Crystal record: KLi2FeO3 (Cmcm)

The starting structure is Materials Project mp-1297690.

Method
VASP relaxed the atoms and the lattice in PBE+U, with PBE PAW potentials (Li_sv, O, K_sv, Fe_pv), a 520 eV cutoff, Gaussian smearing of 0.05 eV, U = 5.3 eV on Fe d and 4×4×4 k-points along the computed cell's own vectors. r2SCAN was run once at that geometry, with no U, from the same starting spins. The spins are collinear and spin–orbit coupling is left out, so no moment has an orbital part. An atom's moment is the part within a sphere round it, so the atoms' moments needn't add up to the cell's. In a test, such moments on V to Ni lay typically 0.2 to 0.4 μB from measured ordered moments. In a test, a search of spin orders like the one below ended with antiparallel spins for three in four known antiferromagnets, and with parallel ones for seven in eight ferromagnets.

Computing times, on virtual CPUs of a shared Intel Xeon server
Method | k-points | Work | Runs | Total CPU time
PBE+U (VASP) | 4×4×4 | 1 cell of 14 atoms, relaxed | 9 | 90 min
r2SCAN (VASP) | 4×4×4 | 1 cell of 14 atoms, fixed geometry | 1 | 14 min
A total includes any relaxation, mostly from another method's geometry, and further runs for band edges, spin states, other properties or references, whose cells and meshes can differ.

A machine-learned potential finds that the relaxed structure, once disturbed, distorts and gains about 31 meV per atom or more. The PBE+U formation energy is against the pure elements, each relaxed by the same method but with no U on Fe. It includes the fitted corrections of Wang et al. (2021) that the Materials Project uses: −0.687 eV for each O and −2.256 eV for each Fe. In a test on known compounds, such values lay typically 0.05 eV per atom from measured enthalpies, and over 0.18 in one case of ten. It doesn't show whether the crystal is stable against other compounds.

Results
Property | Method and value
Net spin moment of the 14-atom cell | PBE+U gives 0.00 μB, r2SCAN gives 0.00 μB
Formation energy | PBE+U gives −1.869 eV/atom
Volume | PBE+U gives 12.52 Å³ per atom

In PBE+U the state given has antiparallel spins that cancel, and a gap at the computed k-points. Its spins started with sizes of 5 μB on Fe. The crystal was first relaxed from a start with parallel spins, and two other patterns of signs were then tried at that geometry. The lower lay 118 meV per atom of Fe below the first state, so it was relaxed in its turn and is the one given. The first had parallel spins, with a net moment of 10.00 μB for this cell. An order that wasn't tried may lie lower. The relaxation kept the symmetry of the atoms and their starting spins. Any distortions of under 0.02 Å were then averaged out.

Structure
The crystal is orthorhombic (Cmcm). Its 14-atom cell in fractional coordinates:
a, b, c = 5.471, 5.471, 6.109 Å; α, β, γ = 90°, 90°, 73.43°
Li 0.2684 0.2684 0
Li 0.2684 0.2684 0.5
Li 0.7316 0.7316 0
Li 0.7316 0.7316 0.5
O 0.5 0.5 0.5
O 0.5 0.5 0
O 0.6607 0.9822 0.75
O 0.0178 0.3393 0.75
O 0.3393 0.0178 0.25
O 0.9822 0.6607 0.25
K 0.8243 0.1757 0.25
K 0.1757 0.8243 0.75
Fe 0.6823 0.3177 0.75
Fe 0.3177 0.6823 0.25

Spin moments in μB, in the same order of atoms:
PBE+U: 0.00 0.00 0.00 0.00 0.00 0.00 0.18 0.18 −0.18 −0.18 0.00 0.00 4.11 −4.11
r2SCAN: 0.00 0.00 0.00 0.00 0.00 0.00 0.24 0.24 −0.24 −0.24 0.00 0.00 3.85 −3.85